Relaxed structures: CsNiF3

In CsNiF3, one Ni atom in 6 (site 1 of 2) was replaced by Mn, Co or Sb. All runs used one cell of 30 atoms, in which the atoms and the lattice relaxed.

CsNiF3 (R3m), spin-polarized, relaxed in HSE06:
{"group": "R3m", "cell": {"a": 6.195, "c": 22.431}, "sites": [["Cs", "3a", 0, 0, 0], ["Cs", "3a", 0, 0, 0.2145], ["Cs", "3a", 0, 0, 0.7854], ["F", "9b", 0, 0.5, 0], ["F", "9b", 0.0527, 0.5263, 0.2262], ["F", "9b", 0.193, 0.3859, 0.1071], ["Ni", "3a", 0, 0, 0.3792], ["Ni", "3a", 0, 0, 0.5], ["Ni", "3a", 0, 0, 0.6208]]}

Mn substituting for Ni (site 1 of 2) in CsNiF3 (R3m), 1 in 6, spin-polarized, relaxed in r2SCAN:
30
Lattice="-6.1421 0 0 3.071 5.3192 0 3.071 1.7731 -14.972" pbc="T T T"
Cs -3.071 1.773 -14.919
F 0 1.771 -14.935
F -1.537 4.434 -14.935
F 1.537 4.434 -14.935
Ni 3.071 5.319 -13.914
F 3.071 3.811 -12.554
F 1.765 6.073 -12.554
F 4.377 6.073 -12.554
Cs 0 3.546 -12.297
Ni 3.071 5.319 -11.229
Cs -3.071 1.773 -10.159
F 0 1.508 -9.903
F -1.765 4.565 -9.903
F 1.765 4.565 -9.903
Ni 3.071 5.319 -8.542
Cs 0 3.546 -7.542
F 3.071 3.548 -7.522
F 1.537 6.205 -7.522
F 4.605 6.205 -7.522
Ni -3.071 1.773 -6.505
F -1.735 2.544 -5.176
F 1.735 2.544 -5.176
F 0 5.55 -5.176
Cs 3.071 5.319 -4.893
Mn -3.071 1.773 -3.747
Cs 0 3.546 -2.592
F -4.404 1.003 -2.312
F -1.738 1.003 -2.312
F -3.071 3.312 -2.312
Ni -3.071 1.773 -0.978

Mn substituting for Ni (site 1 of 2) in CsNiF3 (R3m), 1 in 6, spin-polarized, relaxed in PBEsol:
30
Lattice="-6.0912 0 0 3.0456 5.2751 0 3.0456 1.7584 -14.9093" pbc="T T T"
Cs -3.046 1.758 -14.863
F 0 1.757 -14.874
F -1.524 4.397 -14.874
F 1.524 4.397 -14.874
Ni 3.046 5.275 -13.851
F 3.046 3.771 -12.502
F 1.743 6.027 -12.502
F 4.348 6.027 -12.502
Cs 0 3.517 -12.267
Ni 3.046 5.275 -11.181
Cs -3.046 1.758 -10.093
F 0 1.506 -9.859
F -1.742 4.522 -9.859
F 1.742 4.522 -9.859
Ni 3.046 5.275 -8.511
Cs 0 3.517 -7.507
F 3.046 3.518 -7.487
F 1.524 6.154 -7.487
F 4.567 6.154 -7.487
Ni -3.046 1.758 -6.465
F -1.708 2.53 -5.155
F 1.708 2.53 -5.155
F 0 5.49 -5.155
Cs 3.046 5.275 -4.902
Mn -3.046 1.758 -3.734
Cs 0 3.517 -2.55
F -4.377 0.989 -2.306
F -1.714 0.989 -2.306
F -3.046 3.296 -2.306
Ni -3.046 1.758 -0.984

Mn substituting for Ni (site 1 of 2) in CsNiF3 (R3m), 1 in 6, spin-polarized, relaxed in HSE06:
30
Lattice="-6.2026 0 0 3.1013 5.3716 0 3.1013 1.7905 -15.1238" pbc="T T T"
Cs -3.101 1.791 -15.076
F 0 1.788 -15.084
F -1.552 4.477 -15.084
F 1.552 4.477 -15.084
Ni 3.101 5.372 -14.051
F 3.101 3.866 -12.679
F 1.797 6.124 -12.679
F 4.405 6.124 -12.679
Cs 0 3.581 -12.418
Ni 3.101 5.372 -11.343
Cs -3.101 1.791 -10.266
F 0 1.506 -10.006
F -1.797 4.619 -10.006
F 1.797 4.619 -10.006
Ni 3.101 5.372 -8.634
Cs 0 3.581 -7.612
F 3.101 3.583 -7.6
F 1.553 6.266 -7.6
F 4.65 6.266 -7.6
Ni -3.101 1.791 -6.571
F -1.77 2.559 -5.227
F 1.77 2.559 -5.227
F 0 5.625 -5.227
Cs 3.101 5.372 -4.954
Mn -3.101 1.791 -3.783
Cs 0 3.581 -2.607
F -4.431 1.023 -2.337
F -1.771 1.023 -2.337
F -3.101 3.326 -2.337
Ni -3.101 1.791 -0.989

Co substituting for Ni (site 1 of 2) in CsNiF3 (R3m), 1 in 6, spin-polarized, relaxed in r2SCAN:
30
Lattice="-6.1383 0 0 3.0692 5.3159 0 3.0692 1.772 -14.8404" pbc="T T T"
Cs -3.069 1.772 -14.829
F 0 1.774 -14.833
F -1.533 4.429 -14.833
F 1.533 4.429 -14.833
Ni 3.069 5.316 -13.816
F 3.069 3.808 -12.456
F 1.763 6.07 -12.456
F 4.375 6.07 -12.456
Cs 0 3.544 -12.197
Ni 3.069 5.316 -11.13
Cs -3.069 1.772 -10.062
F 0 1.508 -9.804
F -1.763 4.562 -9.804
F 1.763 4.562 -9.804
Ni 3.069 5.316 -8.443
F -1.536 0.887 -7.426
F 1.536 0.887 -7.426
Cs 0 3.544 -7.436
F 3.069 3.543 -7.426
Ni -3.069 1.772 -6.406
F -1.746 2.536 -5.064
F 1.746 2.536 -5.064
F 0 5.56 -5.064
Cs 3.069 5.316 -4.791
Co -3.069 1.772 -3.716
Cs 0 3.544 -2.626
F -4.39 1.009 -2.359
F -1.748 1.009 -2.359
F -3.069 3.297 -2.359
Ni -3.069 1.772 -1.012

Co substituting for Ni (site 1 of 2) in CsNiF3 (R3m), 1 in 6, spin-polarized, relaxed in HSE06:
30
Lattice="-6.1968 0 0 3.0984 5.3666 0 3.0984 1.7889 -14.9978" pbc="T T T"
Cs -3.098 1.789 -14.986
F 0 1.79 -14.987
F -1.548 4.472 -14.987
F 1.548 4.472 -14.987
Ni 3.098 5.367 -13.957
F 3.098 3.861 -12.585
F 1.795 6.119 -12.585
F 4.402 6.119 -12.585
Cs 0 3.578 -12.321
Ni 3.098 5.367 -11.248
Cs -3.098 1.789 -10.174
F 0 1.506 -9.911
F -1.794 4.614 -9.911
F 1.794 4.614 -9.911
Ni 3.098 5.367 -8.539
Cs 0 3.578 -7.513
F 3.098 3.577 -7.509
F 1.549 6.261 -7.509
F 4.648 6.261 -7.509
Ni -3.098 1.789 -6.48
F -1.781 2.549 -5.118
F 1.781 2.549 -5.118
F 0 5.635 -5.118
Cs 3.098 5.367 -4.843
Co -3.098 1.789 -3.753
Cs 0 3.578 -2.653
F -4.415 1.029 -2.382
F -1.782 1.029 -2.382
F -3.098 3.309 -2.382
Ni -3.098 1.789 -1.017

Sb substituting for Ni (site 1 of 2) in CsNiF3 (R3m), 1 in 6, spin-polarized, relaxed in r2SCAN:
30
Lattice="-6.2078 0.0003 -0.0001 3.1036 5.3057 -0.0883 3.1034 2.0237 -16.0996" pbc="T T T"
F -1.575 4.542 -15.89
F 1.652 4.637 -15.857
F 3.057 7.191 -15.871
Cs -0.037 7.202 -15.845
Ni 3.122 5.46 -14.816
F 1.821 6.238 -13.454
F 4.453 6.232 -13.483
F 3.143 3.961 -13.436
Cs 0.035 3.724 -13.213
Ni 3.142 5.497 -12.142
Cs -3.069 1.965 -10.982
F 0.04 1.728 -10.759
F -1.754 4.762 -10.8
F 1.821 4.756 -10.83
Ni 3.123 5.535 -9.468
Cs -0.037 3.792 -8.439
F 3.058 3.803 -8.412
F -1.45 1.051 -8.338
F 1.529 1.146 -8.306
Ni -3.134 2.064 -7.361
F -1.916 2.902 -6.058
Cs 3.069 5.581 -5.912
F -0.193 5.968 -5.908
F 1.81 2.949 -4.747
Sb -2.93 1.832 -4.048
F -4.397 0.717 -3.344
F -3.294 3.003 -2.277
Cs -0.034 3.389 -2.27
F -1.914 0.764 -2.036
Ni -3.133 1.601 -0.735

Sb substituting for Ni (site 1 of 2) in CsNiF3 (R3m), 1 in 6, spin-polarized, relaxed in PBEsol:
30
Lattice="-6.1601 0.0002 0 3.0798 5.2643 -0.0781 3.0799 1.9786 -15.9892" pbc="T T T"
F -1.548 4.466 -15.788
F 1.642 4.576 -15.758
F 3.033 7.126 -15.776
Cs -0.039 7.123 -15.718
Ni 3.101 5.395 -14.713
F 1.801 6.172 -13.359
F 4.429 6.165 -13.389
F 3.122 3.898 -13.339
Cs 0.036 3.671 -13.134
Ni 3.119 5.432 -12.051
Cs -3.043 1.929 -10.888
F 0.042 1.704 -10.685
F -1.729 4.698 -10.714
F 1.8 4.691 -10.743
Ni 3.102 5.469 -9.39
Cs -0.038 3.741 -8.385
F -1.436 1.024 -8.266
F 3.034 3.739 -8.327
F 1.532 1.133 -8.237
Ni -3.102 2.021 -7.293
F -1.894 2.852 -5.992
Cs 3.045 5.52 -5.874
F -0.181 5.874 -5.875
F 1.753 2.935 -4.723
Sb -2.924 1.811 -4.018
F -4.406 0.687 -3.31
F -3.259 3.012 -2.239
Cs -0.034 3.366 -2.239
F -1.892 0.77 -2.042
Ni -3.101 1.601 -0.743

Sb substituting for Ni (site 1 of 2) in CsNiF3 (R3m), 1 in 6, spin-polarized, relaxed in HSE06:
30
Lattice="-6.2729 0.0008 -0.0001 3.1358 5.3671 -0.0883 3.136 2.0436 -16.3032" pbc="T T T"
F -1.583 4.596 -16.082
F 1.693 4.702 -16.053
F 3.098 7.272 -16.053
Cs -0.041 7.288 -16.02
Ni 3.158 5.524 -14.996
F 3.179 4.026 -13.603
F 1.859 6.298 -13.615
F 4.486 6.291 -13.648
Cs 0.037 3.763 -13.373
Ni 3.176 5.558 -12.295
Cs -3.099 1.987 -11.128
F 1.859 4.818 -10.973
F 0.043 1.724 -10.898
F -1.786 4.826 -10.942
Ni 3.159 5.593 -9.593
Cs -0.04 3.829 -8.569
F 3.099 3.844 -8.537
F 1.694 6.414 -8.535
F 1.553 1.153 -8.42
Ni -3.165 2.096 -7.459
F -1.968 2.939 -6.13
Cs 3.1 5.635 -5.995
F -0.217 6.086 -5.972
F 1.836 2.995 -4.759
Sb -2.985 1.852 -4.098
F -4.435 0.711 -3.431
F -3.349 2.988 -2.315
Cs -0.034 3.438 -2.289
F -1.965 0.768 -2.066
Ni -3.164 1.61 -0.739
